Relaxed structures: NbS2

Films of NbS2 with (001) faces were cut to different thicknesses. Each has the bulk's composition, and bare surfaces. The in-plane lattice was held at the bulk's, and all atoms relaxed.

The (001) surface of NbS2 (I41/amd), 4.8 Å film, relaxed in PBEsol (VASP):
6
Lattice="4.8141 0 0 0 4.8141 0 0 0 15.6064" pbc="T T F"
S 0 0 6.324
S 2.407 2.407 6.468
Nb 2.407 0 6.825
Nb 2.407 2.407 8.781
S 2.407 0 9.138
S 0 2.407 9.283

The (001) surface of NbS2 (I41/amd), 7.2 Å film, relaxed in PBEsol (VASP):
9
Lattice="4.8141 0 0 0 4.8141 0 0 0 17.9938" pbc="T T F"
S 0 0 6.459
S 2.407 2.407 6.499
Nb 2.407 0 6.857
S 0 2.407 8.831
Nb 2.407 2.407 8.997
S 2.407 0 9.163
Nb 0 2.407 11.137
S 0 0 11.534
S 2.407 2.407 11.495

The (001) surface of NbS2 (I41/amd), 9.5 Å film, relaxed in PBEsol (VASP):
12
Lattice="4.8141 0 0 0 4.8141 0 0 0 20.3812" pbc="T T F"
S 0 0 6.448
S 2.407 2.407 6.493
Nb 2.407 0 6.832
S 0 2.407 8.894
Nb 2.407 2.407 8.995
S 2.407 0 9.147
S 0 0 11.234
Nb 0 2.407 11.386
S 2.407 2.407 11.487
Nb 0 0 13.549
S 2.407 0 13.934
S 0 2.407 13.888

The (001) surface of NbS2 (I41/amd), 11.9 Å film, relaxed in PBEsol (VASP):
15
Lattice="4.8141 0 0 0 4.8141 0 0 0 22.7686" pbc="T T F"
S 0 0 6.422
S 2.407 2.407 6.493
Nb 2.407 0 6.836
S 0 2.407 8.892
Nb 2.407 2.407 8.997
S 2.407 0 9.149
S 0 0 11.274
Nb 0 2.407 11.384
S 2.407 2.407 11.494
S 2.407 0 13.619
Nb 0 0 13.772
S 0 2.407 13.876
Nb 2.407 0 15.933
S 0 0 16.276
S 2.407 2.407 16.346
